Relaxed structures: BiSb3Te6

One point defect at a time was put into BiSb3Te6: Sb vacancy (site 2 of 3); Bi-on-Sb antisite (site 3 of 3). The perfect cell has 30 atoms. Its lattice was held, and the atoms relaxed.

A neutral Sb vacancy (site 2 of 3) in BiSb3Te6 (Cm), 30-atom cell, relaxed in PBEsol (VASP):
29
Lattice="0.8891 0 -9.7034 7.59 -6.3848 0.0539 -7.59 -6.3848 -0.0539" pbc="T T T"
Te -1.036 -10.646 -9.628
Te -1.061 -6.385 -9.645
Te -1.036 -2.124 -9.628
Bi 4.077 -8.578 -7.859
Bi 4.077 -4.192 -7.859
Bi -3.436 -6.385 -7.823
Sb 0.271 -8.55 -7.631
Sb 7.758 -6.385 -7.64
Sb 0.271 -4.22 -7.631
Te -2.144 -8.513 -6.068
Te -2.144 -4.257 -6.068
Te 1.53 -6.385 -5.967
Te 5.4 -6.385 -6.039
Te 1.402 -10.662 -5.844
Te 1.402 -2.108 -5.844
Te -0.538 -6.385 -3.808
Te -0.499 -10.73 -3.683
Te -4.374 -6.385 -3.673
Te -0.499 -2.04 -3.683
Te 3.111 -8.519 -3.552
Te 3.111 -4.25 -3.552
Sb 0.562 -8.571 -2.132
Sb 0.562 -4.199 -2.132
Sb -3.318 -8.431 -1.923
Sb -3.318 -4.339 -1.923
Sb 4.343 -6.385 -1.823
Te 1.974 -10.694 -0.135
Te 2.019 -6.385 -0.096
Te 1.974 -2.075 -0.135

A neutral Bi-on-Sb antisite (site 3 of 3) in BiSb3Te6 (Cm), 30-atom cell, relaxed in PBEsol (VASP):
30
Lattice="0.8891 0 -9.7034 7.59 -6.3848 0.0539 -7.59 -6.3848 -0.0539" pbc="T T T"
Te -1.11 -10.606 -9.654
Te -1.122 -6.385 -9.668
Te -1.11 -2.164 -9.654
Bi 4.141 -8.515 -7.761
Bi -3.436 -6.385 -7.803
Bi 4.141 -4.255 -7.761
Sb 0.37 -8.493 -7.643
Sb 7.939 -6.385 -7.647
Sb 0.37 -4.276 -7.643
Te 1.662 -10.654 -6.132
Te -2.032 -8.514 -6.067
Te 1.684 -6.385 -6.06
Te -2.032 -4.255 -6.067
Te 1.662 -2.115 -6.132
Te 5.554 -6.385 -6.043
Te -0.769 -10.658 -3.63
Te 2.937 -8.569 -3.575
Te -4.608 -6.385 -3.613
Te -0.772 -6.385 -3.607
Te 2.937 -4.201 -3.575
Te -0.769 -2.112 -3.63
Sb 0.486 -8.522 -2.058
Sb -7.075 -6.385 -2.126
Sb 0.486 -4.247 -2.058
Sb -3.294 -8.497 -1.903
Bi 4.339 -6.385 -1.889
Sb -3.294 -4.273 -1.903
Te 2.03 -10.65 -0.087
Te 1.99 -6.385 -0.073
Te 2.03 -2.12 -0.087
